Relaxed structures: PbTe

One point defect at a time was put into PbTe: Pb vacancy; Te-on-Pb antisite; Te vacancy. The perfect cell has 32 atoms. Its lattice was held, and the atoms relaxed.

A neutral Pb vacancy in PbTe (Fm-3m), 32-atom cell, relaxed in PBEsol (Quantum ESPRESSO):
{"group": "Im-3m", "cell": {"a": 12.879}, "sites": [["Pb", "6b", 0, 0, 0.5], ["Pb", "24h", 0, 0.2483, 0.2483], ["Te", "8c", 0.25, 0.25, 0.25], ["Te", "12d", 0, 0.25, 0.5], ["Te", "12e", 0, 0, 0.2499]]}
